Relaxed structures: Sr3Rh7Cu2

Hydrostatic pressure was applied to Sr3Rh7Cu2. The atoms and the lattice relaxed at each pressure.

Sr3Rh7Cu2 (R-3m), relaxed in PBEsol:
{"group": "R-3m", "cell": {"a": 5.33, "c": 25.374}, "sites": [["Cu", "6c", 0, 0, 0.3336], ["Rh", "3b", 0, 0, 0.5], ["Rh", "18h", 0.0017, 0.5009, 0.9198], ["Sr", "3a", 0, 0, 0], ["Sr", "6c", 0, 0, 0.1405]]}

Sr3Rh7Cu2 (R-3m), relaxed in HSE06:
{"group": "R-3m", "cell": {"a": 5.36, "c": 25.668}, "sites": [["Cu", "6c", 0, 0, 0.3339], ["Rh", "3b", 0, 0, 0.5], ["Rh", "18h", 0.0032, 0.5016, 0.9185], ["Sr", "3a", 0, 0, 0], ["Sr", "6c", 0, 0, 0.1402]]}

Sr3Rh7Cu2 (R-3m), at 2.5 GPa, relaxed in r2SCAN:
{"group": "R-3m", "cell": {"a": 5.343, "c": 25.378}, "sites": [["Cu", "6c", 0, 0, 0.3337], ["Rh", "3b", 0, 0, 0.5], ["Rh", "18h", 0.0021, 0.501, 0.92], ["Sr", "3a", 0, 0, 0], ["Sr", "6c", 0, 0, 0.1404]]}

Sr3Rh7Cu2 (R-3m), at 2.5 GPa, relaxed in PBEsol:
{"group": "R-3m", "cell": {"a": 5.298, "c": 25.225}, "sites": [["Cu", "6c", 0, 0, 0.3337], ["Rh", "3b", 0, 0, 0.5], ["Rh", "18h", 0.0019, 0.501, 0.9198], ["Sr", "3a", 0, 0, 0], ["Sr", "6c", 0, 0, 0.1406]]}

Sr3Rh7Cu2 (R-3m), at 2.5 GPa, relaxed in HSE06:
{"group": "R-3m", "cell": {"a": 5.326, "c": 25.5}, "sites": [["Cu", "6c", 0, 0, 0.3339], ["Rh", "3b", 0, 0, 0.5], ["Rh", "18h", 0.0032, 0.5016, 0.9185], ["Sr", "3a", 0, 0, 0], ["Sr", "6c", 0, 0, 0.1403]]}

Sr3Rh7Cu2 (R-3m), at 5 GPa, relaxed in r2SCAN:
{"group": "R-3m", "cell": {"a": 5.312, "c": 25.235}, "sites": [["Cu", "6c", 0, 0, 0.3337], ["Rh", "3b", 0, 0, 0.5], ["Rh", "18h", 0.0023, 0.5011, 0.92], ["Sr", "3a", 0, 0, 0], ["Sr", "6c", 0, 0, 0.1405]]}

Sr3Rh7Cu2 (R-3m), at 5 GPa, relaxed in PBEsol:
{"group": "R-3m", "cell": {"a": 5.27, "c": 25.089}, "sites": [["Cu", "6c", 0, 0, 0.3337], ["Rh", "3b", 0, 0, 0.5], ["Rh", "18h", 0.0022, 0.5011, 0.9197], ["Sr", "3a", 0, 0, 0], ["Sr", "6c", 0, 0, 0.1407]]}

Sr3Rh7Cu2 (R-3m), at 5 GPa, relaxed in HSE06:
{"group": "R-3m", "cell": {"a": 5.295, "c": 25.347}, "sites": [["Cu", "6c", 0, 0, 0.3339], ["Rh", "3b", 0, 0, 0.5], ["Rh", "18h", 0.0034, 0.5017, 0.9186], ["Sr", "3a", 0, 0, 0], ["Sr", "6c", 0, 0, 0.1404]]}

Sr3Rh7Cu2 (R-3m), at 10 GPa, relaxed in r2SCAN:
{"group": "R-3m", "cell": {"a": 5.258, "c": 24.981}, "sites": [["Cu", "6c", 0, 0, 0.3338], ["Rh", "3b", 0, 0, 0.5], ["Rh", "18h", 0.0026, 0.5013, 0.9199], ["Sr", "3a", 0, 0, 0], ["Sr", "6c", 0, 0, 0.1406]]}

Sr3Rh7Cu2 (R-3m), at 10 GPa, relaxed in PBEsol:
{"group": "R-3m", "cell": {"a": 5.217, "c": 24.847}, "sites": [["Cu", "6c", 0, 0, 0.3337], ["Rh", "3b", 0, 0, 0.5], ["Rh", "18h", 0.0025, 0.5012, 0.9197], ["Sr", "3a", 0, 0, 0], ["Sr", "6c", 0, 0, 0.1409]]}

Sr3Rh7Cu2 (R-3m), at 10 GPa, relaxed in HSE06:
{"group": "R-3m", "cell": {"a": 5.239, "c": 25.075}, "sites": [["Cu", "6c", 0, 0, 0.334], ["Rh", "3b", 0, 0, 0.5], ["Rh", "18h", 0.0036, 0.5018, 0.9187], ["Sr", "3a", 0, 0, 0], ["Sr", "6c", 0, 0, 0.1405]]}
